Relaxed structures: WMoO6

A uniaxial stress strained WMoO6 along [010]. Positive strain is tensile. Indices refer to the conventional cell of the ordered crystal (P21). The atoms and the rest of the lattice relaxed, so that the only stress is the imposed one.

WMoO6 (P21), relaxed in PBE (VASP):
{"group": "P2_1", "cell": {"a": 3.972, "b": 7.77, "c": 7.465, "beta": 90.01}, "sites": [["Mo", "2a", 0.0717, 0.2138, 0.0034], ["O", "2a", 0.0011, 0.7625, 0.2473], ["O", "2a", 0.002, 0.2397, 0.2493], ["O", "2a", 0.0073, 0.0109, 0.5109], ["O", "2a", 0.0127, 0.9923, 0.9886], ["O", "2a", 0.4932, 0.2654, 0.5], ["O", "2a", 0.4958, 0.7344, 0.9998], ["W", "2a", 0.06, 0.781, 0.4966]]}

WMoO6 (P21), -3% uniaxial strain along [010], relaxed in PBEsol (Quantum ESPRESSO) (doubtful):
{"group": "P2_1", "cell": {"a": 3.91, "b": 7.362, "c": 7.542, "beta": 90.06}, "sites": [["Mo", "2a", 0.0708, 0.2331, 0.0271], ["O", "2a", 0.0009, 0.502, 0.4623], ["O", "2a", 0.0057, 0.0008, 0.9631], ["O", "2a", 0.0058, 0.7918, 0.2391], ["O", "2a", 0.0084, 0.2138, 0.2593], ["O", "2a", 0.4885, 0.7494, 0.9871], ["O", "2a", 0.489, 0.2544, 0.5127], ["W", "2a", 0.0605, 0.7548, 0.4707]]}

WMoO6 (P21), -3% uniaxial strain along [010], relaxed in PBE (VASP):
{"group": "P2_1", "cell": {"a": 3.954, "b": 7.532, "c": 7.736, "beta": 90.02}, "sites": [["Mo", "2a", 0.0679, 0.2344, 0.0318], ["O", "2a", 0.0004, 0.5035, 0.5072], ["O", "2a", 0.0071, 0.0009, 0.0104], ["O", "2a", 0.0074, 0.2602, 0.2569], ["O", "2a", 0.0097, 0.7452, 0.2405], ["O", "2a", 0.4912, 0.2533, 0.5118], ["O", "2a", 0.4971, 0.7508, 0.9868], ["W", "2a", 0.0591, 0.7516, 0.47]]}

WMoO6 (P21), -1.5% uniaxial strain along [010], relaxed in PBEsol (Quantum ESPRESSO) (doubtful):
{"group": "P2_1", "cell": {"a": 3.896, "b": 7.476, "c": 7.559, "beta": 90.07}, "sites": [["Mo", "2a", 0.0682, 0.2285, 0.0237], ["O", "2a", 0.001, 0.0046, 0.5245], ["O", "2a", 0.0049, 0.7791, 0.2411], ["O", "2a", 0.0071, 0.9982, 0.9752], ["O", "2a", 0.0075, 0.2257, 0.2571], ["O", "2a", 0.4891, 0.7473, 0.9907], ["O", "2a", 0.4903, 0.2555, 0.5092], ["W", "2a", 0.0568, 0.761, 0.4751]]}

WMoO6 (P21), -1.5% uniaxial strain along [010], relaxed in PBE (VASP):
{"group": "P2_1", "cell": {"a": 3.948, "b": 7.648, "c": 7.625, "beta": 90.02}, "sites": [["Mo", "2a", 0.0684, 0.2232, 0.0214], ["O", "2a", 0.0041, 0.0066, 0.507], ["O", "2a", 0.0062, 0.2423, 0.2535], ["O", "2a", 0.0062, 0.7608, 0.2436], ["O", "2a", 0.0097, 0.9969, 0.9935], ["O", "2a", 0.4925, 0.2575, 0.5056], ["O", "2a", 0.4961, 0.7436, 0.9933], ["W", "2a", 0.057, 0.7692, 0.4793]]}

WMoO6 (P21), +1.5% uniaxial strain along [010], relaxed in PBEsol (Quantum ESPRESSO) (doubtful):
{"group": "P2_1", "cell": {"a": 3.891, "b": 7.703, "c": 7.39, "beta": 90.01}, "sites": [["Mo", "2a", 0.0668, 0.2139, 0.9998], ["O", "2a", 0.0001, 0.7709, 0.248], ["O", "2a", 0.001, 0.2311, 0.25], ["O", "2a", 0.0063, 0.0112, 0.5199], ["O", "2a", 0.0104, 0.9906, 0.979], ["O", "2a", 0.4894, 0.7356, 0.0007], ["O", "2a", 0.4903, 0.2647, 0.4995], ["W", "2a", 0.0554, 0.7821, 0.4997]]}

WMoO6 (P21), +3% uniaxial strain along [010], relaxed in PBEsol (Quantum ESPRESSO) (doubtful):
{"group": "P2_1", "cell": {"a": 3.874, "b": 7.817, "c": 7.399, "beta": 90.0}, "sites": [["Mo", "2a", 0.0636, 0.2886, 0], ["O", "2a", 0.0002, 0.2486, 0.249], ["O", "2a", 0.0002, 0.2499, 0.7509], ["O", "2a", 0.007, 0.4893, 0.4994], ["O", "2a", 0.0108, 0.509, 0.0007], ["O", "2a", 0.4899, 0.7651, 0], ["O", "2a", 0.4909, 0.2346, 0.5], ["W", "2a", 0.0512, 0.7148, 0.5]]}

WMoO6 (P21), +3% uniaxial strain along [010], relaxed in PBE (VASP):
{"group": "P2_1", "cell": {"a": 3.921, "b": 7.998, "c": 7.444, "beta": 90.0}, "sites": [["Mo", "2a", 0.065, 0.2085, 0], ["O", "2a", 0.0001, 0.7506, 0.2484], ["O", "2a", 0.0001, 0.7506, 0.7516], ["O", "2a", 0.0087, 0.0089, 0.5], ["O", "2a", 0.0142, 0.9942, 0], ["O", "2a", 0.4926, 0.2661, 0.5], ["O", "2a", 0.4949, 0.7335, 0], ["W", "2a", 0.051, 0.7876, 0.5]]}

WMoO6 (P21), +3% uniaxial strain along [010], other dimensions held, relaxed in PBEsol (Quantum ESPRESSO) (doubtful):
{"group": "P2_1", "cell": {"a": 3.905, "b": 7.817, "c": 7.38, "beta": 90.02}, "sites": [["Mo", "2a", 0.0669, 0.2107, 0], ["O", "2a", 0.0007, 0.2508, 0.249], ["O", "2a", 0.0007, 0.2508, 0.751], ["O", "2a", 0.0073, 0.0114, 0.5], ["O", "2a", 0.0112, 0.9904, 0], ["O", "2a", 0.4906, 0.733, 0], ["O", "2a", 0.4919, 0.2672, 0.5], ["W", "2a", 0.0552, 0.7858, 0.5]]}

WMoO6 (P21), +3% uniaxial strain along [010], other dimensions held, relaxed in PBE (VASP):
{"group": "P2_1", "cell": {"a": 3.969, "b": 7.998, "c": 7.469, "beta": 90.01}, "sites": [["Mo", "2a", 0.0676, 0.2098, 0.0002], ["O", "2a", 0.0007, 0.2506, 0.7515], ["O", "2a", 0.0008, 0.2505, 0.2485], ["O", "2a", 0.0089, 0.0079, 0.5], ["O", "2a", 0.0144, 0.9953, 0], ["O", "2a", 0.496, 0.2663, 0.5], ["O", "2a", 0.4983, 0.7333, 0], ["W", "2a", 0.0548, 0.7864, 0.4998]]}
